Relaxed structures: BaSrTe2

One point defect at a time was put into BaSrTe2: Te vacancy (next to 2 Ba and 4 Sr); Ba vacancy; Sr-on-Ba antisite. The perfect cell has 32 atoms. Its lattice was held, and the atoms relaxed.

A neutral Te vacancy (next to 2 Ba and 4 Sr) in BaSrTe2 (P4/mmm), 32-atom cell, spin-polarized, relaxed in r2SCAN (VASP):
{"group": "I4/mmm", "cell": {"a": 13.803, "c": 13.8}, "sites": [["Ba", "4d", 0, 0.5, 0.25], ["Ba", "4e", 0, 0, 0.2575], ["Ba", "8f", 0.25, 0.25, 0.25], ["Sr", "8i", 0, 0.2485, 0], ["Sr", "8j", 0, 0.2515, 0.5], ["Te", "2a", 0, 0, 0], ["Te", "4c", 0, 0.5, 0], ["Te", "8h", 0.2499, 0.2499, 0], ["Te", "16n", 0, 0.2497, 0.2505]]}

A neutral Te vacancy (next to 2 Ba and 4 Sr) in BaSrTe2 (P4/mmm), 32-atom cell, spin-polarized, relaxed in PBEsol (VASP):
{"group": "I4/mmm", "cell": {"a": 13.588, "c": 13.585}, "sites": [["Ba", "4d", 0, 0.5, 0.25], ["Ba", "4e", 0, 0, 0.2552], ["Ba", "8f", 0.25, 0.25, 0.25], ["Sr", "8i", 0, 0.2488, 0], ["Sr", "8j", 0, 0.2534, 0.5], ["Te", "2a", 0, 0, 0], ["Te", "4c", 0, 0.5, 0], ["Te", "8h", 0.2497, 0.2497, 0.5], ["Te", "16n", 0, 0.2495, 0.2507]]}

A neutral Ba vacancy in BaSrTe2 (P4/mmm), 32-atom cell, spin-polarized, relaxed in r2SCAN (VASP):
{"group": "I4/mmm", "cell": {"a": 13.803, "c": 13.8}, "sites": [["Ba", "2b", 0, 0, 0.5], ["Ba", "4c", 0, 0.5, 0], ["Ba", "8h", 0.2484, 0.2484, 0], ["Sr", "16n", 0, 0.248, 0.2477], ["Te", "4d", 0, 0.5, 0.25], ["Te", "4e", 0, 0, 0.2495], ["Te", "8f", 0.25, 0.25, 0.25], ["Te", "8i", 0, 0.2502, 0], ["Te", "8j", 0, 0.2498, 0.5]]}

A neutral Ba vacancy in BaSrTe2 (P4/mmm), 32-atom cell, spin-polarized, relaxed in PBEsol (VASP):
{"group": "I4/mmm", "cell": {"a": 13.588, "c": 13.585}, "sites": [["Ba", "2b", 0, 0, 0.5], ["Ba", "4c", 0, 0.5, 0], ["Ba", "8h", 0.2482, 0.2482, 0], ["Sr", "16n", 0, 0.2478, 0.2477], ["Te", "4d", 0, 0.5, 0.25], ["Te", "4e", 0, 0, 0.2492], ["Te", "8f", 0.25, 0.25, 0.25], ["Te", "8i", 0, 0.25, 0], ["Te", "8j", 0, 0.2498, 0.5]]}

A neutral Sr-on-Ba antisite in BaSrTe2 (P4/mmm), 32-atom cell, relaxed in r2SCAN (VASP):
{"group": "I4/mmm", "cell": {"a": 13.803, "c": 13.8}, "sites": [["Ba", "2b", 0, 0, 0.5], ["Ba", "4c", 0, 0.5, 0], ["Ba", "8h", 0.2495, 0.2495, 0], ["Sr", "2a", 0, 0, 0], ["Sr", "16n", 0, 0.2492, 0.2491], ["Te", "4d", 0, 0.5, 0.25], ["Te", "4e", 0, 0, 0.2453], ["Te", "8f", 0.25, 0.25, 0.25], ["Te", "8i", 0, 0.2451, 0], ["Te", "8j", 0, 0.25, 0.5]]}

A neutral Sr-on-Ba antisite in BaSrTe2 (P4/mmm), 32-atom cell, relaxed in PBEsol (VASP):
{"group": "I4/mmm", "cell": {"a": 13.588, "c": 13.585}, "sites": [["Ba", "2b", 0, 0, 0.5], ["Ba", "4c", 0, 0.5, 0], ["Ba", "8h", 0.2495, 0.2495, 0], ["Sr", "2a", 0, 0, 0], ["Sr", "16n", 0, 0.2492, 0.2492], ["Te", "4d", 0, 0.5, 0.25], ["Te", "4e", 0, 0, 0.2455], ["Te", "8f", 0.25, 0.25, 0.25], ["Te", "8i", 0, 0.2454, 0], ["Te", "8j", 0, 0.25, 0.5]]}
